Relaxed structures: CsHF

In CsHF, every Cs atom was replaced by Li, Na or K. Each began in the structure of CsHF, and the atoms and the lattice relaxed within its symmetry.

CsHF (C2/m), relaxed in PBEsol+D4 (our DFT code):
{"group": "C2/m", "cell": {"a": 5.799, "b": 5.799, "c": 8.306, "beta": 109.44}, "sites": [["Cs", "4i", 0.1548, 0, 0.3006], ["F", "4i", 0.1726, 0.5, 0.3375], ["H", "4i", 0.0259, 0.5, 0.0495]]}

CsHF (C2/m), relaxed in SCAN+rVV10 (VASP):
{"group": "C2/m", "cell": {"a": 5.819, "b": 5.817, "c": 8.18, "beta": 108.94}, "sites": [["Cs", "4i", 0.1562, 0, 0.2945], ["F", "4i", 0.1761, 0.5, 0.3373], ["H", "4i", 0.027, 0.5, 0.0489]]}

LiHF (C2/m), relaxed in PBEsol (VASP) (doubtful):
{"group": "C2/m", "cell": {"a": 3.881, "b": 3.899, "c": 6.931, "beta": 102.51}, "sites": [["F", "4i", 0.1902, 0, 0.3462], ["H", "4i", 0.091, 0.5, 0.9875], ["Li", "4i", 0.1947, 0.5, 0.3561]]}

LiHF (C2/m), relaxed in PBEsol+D4 (our DFT code):
{"group": "C2/m", "cell": {"a": 3.874, "b": 3.89, "c": 6.918, "beta": 102.34}, "sites": [["F", "4i", 0.191, 0, 0.3463], ["H", "4i", 0.0911, 0.5, 0.9873], ["Li", "4i", 0.1954, 0.5, 0.3562]]}

LiHF (C2/m), relaxed in rev-vdW-DF2 (CP2K):
{"group": "C2/m", "cell": {"a": 3.921, "b": 3.939, "c": 7.288, "beta": 103.41}, "sites": [["F", "4i", 0.1854, 0, 0.352], ["H", "4i", 0.0907, 0.5, 0.991], ["Li", "4i", 0.1902, 0.5, 0.3612]]}

NaHF (C2/m), relaxed in PBEsol (VASP) (doubtful):
{"group": "C2/m", "cell": {"a": 4.537, "b": 4.533, "c": 7.218, "beta": 90.87}, "sites": [["F", "4i", 0.2466, 0.5, 0.3383], ["H", "4i", 0.0567, 0.5, 0.0401], ["Na", "4i", 0.2452, 0, 0.3392]]}

NaHF (C2/m), relaxed in PBEsol+D4 (our DFT code):
{"group": "C2/m", "cell": {"a": 4.526, "b": 4.52, "c": 7.192, "beta": 90.55}, "sites": [["F", "4i", 0.2483, 0.5, 0.3381], ["H", "4i", 0.0572, 0.5, 0.0399], ["Na", "4i", 0.2467, 0, 0.3389]]}

NaHF (C2/m), relaxed in r2SCAN (our DFT code):
{"group": "C2/m", "cell": {"a": 4.506, "b": 4.504, "c": 7.33, "beta": 92.64}, "sites": [["F", "4i", 0.2376, 0, 0.3417], ["H", "4i", 0.0615, 0.5, 0.9674], ["Na", "4i", 0.2388, 0.5, 0.3433]]}

NaHF (C2/m), relaxed in rev-vdW-DF2 (CP2K):
{"group": "C2/m", "cell": {"a": 4.565, "b": 4.562, "c": 7.503, "beta": 91.82}, "sites": [["F", "4i", 0.2397, 0, 0.3432], ["H", "4i", 0.0607, 0.5, 0.9668], ["Na", "4i", 0.2444, 0.5, 0.3443]]}

KHF (C2/m), relaxed in PBEsol (VASP) (doubtful):
{"group": "C2/m", "cell": {"a": 5.224, "b": 5.212, "c": 7.612, "beta": 97.21}, "sites": [["F", "4i", 0.2203, 0.5, 0.3311], ["H", "4i", 0.0428, 0.5, 0.0452], ["K", "4i", 0.2168, 0, 0.3218]]}

KHF (C2/m), relaxed in PBEsol+D4 (our DFT code):
{"group": "C2/m", "cell": {"a": 5.205, "b": 5.19, "c": 7.554, "beta": 97.18}, "sites": [["F", "4i", 0.2205, 0.5, 0.3311], ["H", "4i", 0.0433, 0.5, 0.0455], ["K", "4i", 0.2166, 0, 0.3207]]}

KHF (C2/m), relaxed in r2SCAN (our DFT code):
{"group": "C2/m", "cell": {"a": 5.234, "b": 5.222, "c": 7.827, "beta": 96.77}, "sites": [["F", "4i", 0.2218, 0.5, 0.336], ["H", "4i", 0.0418, 0.5, 0.0425], ["K", "4i", 0.2188, 0, 0.3266]]}

KHF (C2/m), relaxed in SCAN+rVV10 (VASP):
{"group": "C2/m", "cell": {"a": 5.201, "b": 5.179, "c": 7.508, "beta": 96.42}, "sites": [["F", "4i", 0.2237, 0.5, 0.3312], ["H", "4i", 0.0439, 0.5, 0.0436], ["K", "4i", 0.2194, 0, 0.3196]]}

KHF (C2/m), relaxed in rev-vdW-DF2 (CP2K):
{"group": "C2/m", "cell": {"a": 5.257, "b": 5.248, "c": 7.957, "beta": 97.7}, "sites": [["F", "4i", 0.2137, 0.5, 0.3382], ["H", "4i", 0.0405, 0.5, 0.0433], ["K", "4i", 0.2117, 0, 0.3281]]}
